Relaxed structures: SnGe

Biaxial strain was applied to SnGe in the (001) plane. Positive strain is tensile. The atoms and the rest of the lattice relaxed, so that the only stress is the imposed one.

SnGe (Pmna), relaxed in rSCAN (VASP):
{"group": "Pmna", "cell": {"a": 4.322, "b": 8.733, "c": 6.109}, "sites": [["Ge", "4h", 0, 0.1047, 0.1384], ["Sn", "4h", 0, 0.3563, 0.8938]]}

SnGe (Pmna), relaxed in WC (SIESTA):
{"group": "Pmna", "cell": {"a": 4.315, "b": 8.782, "c": 6.144}, "sites": [["Ge", "4h", 0, 0.1047, 0.1385], ["Sn", "4h", 0, 0.3565, 0.8952]]}

SnGe (Pmna), -0.5% biaxial strain in the (001) plane, relaxed in r2SCAN (VASP):
{"group": "Pmna", "cell": {"a": 4.293, "b": 8.675, "c": 6.125}, "sites": [["Ge", "4h", 0, 0.1043, 0.1387], ["Sn", "4h", 0, 0.356, 0.8941]]}

SnGe (Pmna), -0.5% biaxial strain in the (001) plane, relaxed in PBEsol (VASP):
{"group": "Pmna", "cell": {"a": 4.258, "b": 8.667, "c": 6.128}, "sites": [["Ge", "4h", 0, 0.1039, 0.1388], ["Sn", "4h", 0, 0.3559, 0.8959]]}

SnGe (Pmna), -0.5% biaxial strain in the (001) plane, relaxed in rSCAN (VASP):
{"group": "Pmna", "cell": {"a": 4.3, "b": 8.69, "c": 6.134}, "sites": [["Ge", "4h", 0, 0.1046, 0.1385], ["Sn", "4h", 0, 0.3562, 0.8938]]}

SnGe (Pmna), -0.5% biaxial strain in the (001) plane, relaxed in WC (SIESTA):
{"group": "Pmna", "cell": {"a": 4.294, "b": 8.738, "c": 6.173}, "sites": [["Ge", "4h", 0, 0.1045, 0.1385], ["Sn", "4h", 0, 0.3564, 0.8953]]}

SnGe (Pmna), +0.5% biaxial strain in the (001) plane, relaxed in r2SCAN (VASP):
{"group": "Pmna", "cell": {"a": 4.336, "b": 8.762, "c": 6.072}, "sites": [["Ge", "4h", 0, 0.1046, 0.1385], ["Sn", "4h", 0, 0.3563, 0.894]]}

SnGe (Pmna), +0.5% biaxial strain in the (001) plane, relaxed in PBEsol (VASP):
{"group": "Pmna", "cell": {"a": 4.3, "b": 8.754, "c": 6.071}, "sites": [["Ge", "4h", 0, 0.1043, 0.1387], ["Sn", "4h", 0, 0.3562, 0.8959]]}

SnGe (Pmna), +0.5% biaxial strain in the (001) plane, relaxed in rSCAN (VASP):
{"group": "Pmna", "cell": {"a": 4.343, "b": 8.777, "c": 6.083}, "sites": [["Ge", "4h", 0, 0.1048, 0.1383], ["Sn", "4h", 0, 0.3564, 0.8937]]}

SnGe (Pmna), +0.5% biaxial strain in the (001) plane, relaxed in WC (SIESTA):
{"group": "Pmna", "cell": {"a": 4.337, "b": 8.826, "c": 6.115}, "sites": [["Ge", "4h", 0, 0.1049, 0.1384], ["Sn", "4h", 0, 0.3566, 0.8952]]}

SnGe (Pmna), +1% biaxial strain in the (001) plane, relaxed in r2SCAN (VASP):
{"group": "Pmna", "cell": {"a": 4.358, "b": 8.806, "c": 6.046}, "sites": [["Ge", "4h", 0, 0.1048, 0.1384], ["Sn", "4h", 0, 0.3564, 0.8939]]}

SnGe (Pmna), +1% biaxial strain in the (001) plane, relaxed in PBEsol (VASP):
{"group": "Pmna", "cell": {"a": 4.322, "b": 8.798, "c": 6.041}, "sites": [["Ge", "4h", 0, 0.1044, 0.1386], ["Sn", "4h", 0, 0.3563, 0.8958]]}

SnGe (Pmna), +1% biaxial strain in the (001) plane, relaxed in rSCAN (VASP):
{"group": "Pmna", "cell": {"a": 4.365, "b": 8.821, "c": 6.057}, "sites": [["Ge", "4h", 0, 0.105, 0.1382], ["Sn", "4h", 0, 0.3565, 0.8936]]}

SnGe (Pmna), +1% biaxial strain in the (001) plane, relaxed in WC (SIESTA):
{"group": "Pmna", "cell": {"a": 4.358, "b": 8.87, "c": 6.086}, "sites": [["Ge", "4h", 0, 0.1051, 0.1384], ["Sn", "4h", 0, 0.3568, 0.8952]]}

SnGe (Pmna), +1% biaxial strain in the (001) plane, other dimensions held, relaxed in r2SCAN (VASP):
{"group": "Pmna", "cell": {"a": 4.358, "b": 8.806, "c": 6.099}, "sites": [["Ge", "4h", 0, 0.1048, 0.1382], ["Sn", "4h", 0, 0.3564, 0.8937]]}

SnGe (Pmna), +1% biaxial strain in the (001) plane, other dimensions held, relaxed in PBEsol (VASP):
{"group": "Pmna", "cell": {"a": 4.322, "b": 8.798, "c": 6.1}, "sites": [["Ge", "4h", 0, 0.1045, 0.1384], ["Sn", "4h", 0, 0.3563, 0.8955]]}

SnGe (Pmna), +1% biaxial strain in the (001) plane, other dimensions held, relaxed in rSCAN (VASP):
{"group": "Pmna", "cell": {"a": 4.365, "b": 8.821, "c": 6.108}, "sites": [["Ge", "4h", 0, 0.105, 0.138], ["Sn", "4h", 0, 0.3565, 0.8934]]}

SnGe (Pmna), +1% biaxial strain in the (001) plane, other dimensions held, relaxed in WC (SIESTA):
{"group": "Pmna", "cell": {"a": 4.358, "b": 8.87, "c": 6.144}, "sites": [["Ge", "4h", 0, 0.1051, 0.1381], ["Sn", "4h", 0, 0.3568, 0.895]]}
